Relaxed structures: SrTiO3

The amount of Fe in strained SrTiO3 was varied, by putting it in place of one Ti atom in cells of 40 and 20 atoms. In each cell the atoms and the lattice normal to the strained plane relaxed.

SrTiO3 (P4mm), under -0.8% of biaxial strain in the (001) plane, relaxed in PBEsol:
{"group": "P4mm", "cell": {"a": 3.858, "c": 3.935}, "sites": [["O", "1a", 0, 0, 0.5632], ["O", "2c", 0, 0.5, 0.061], ["Sr", "1b", 0.5, 0.5, 0.586], ["Ti", "1a", 0, 0, 0.0887]]}

Fe substituting for Ti in SrTiO3 (P4mm), under -0.8% of biaxial strain in the (001) plane, 12.5% Fe, spin-polarized, relaxed in PBEsol:
{"group": "I4mm", "cell": {"a": 10.911, "c": 7.77}, "sites": [["Fe", "2a", 0, 0, 0.9639], ["O", "2a", 0, 0, 0.2104], ["O", "2a", 0, 0, 0.7172], ["O", "4b", 0, 0.5, 0.2162], ["O", "8c", 0.121, 0.121, 0.9639], ["O", "8c", 0.1257, 0.1257, 0.4642], ["O", "8c", 0.2499, 0.2499, 0.215], ["O", "16e", 0.1246, 0.374, 0.9666], ["Sr", "8d", 0, 0.2478, 0.2111], ["Sr", "8d", 0, 0.248, 0.7139], ["Ti", "2a", 0, 0, 0.4641], ["Ti", "4b", 0, 0.5, 0.4595], ["Ti", "8c", 0.2488, 0.2488, 0.962]]}
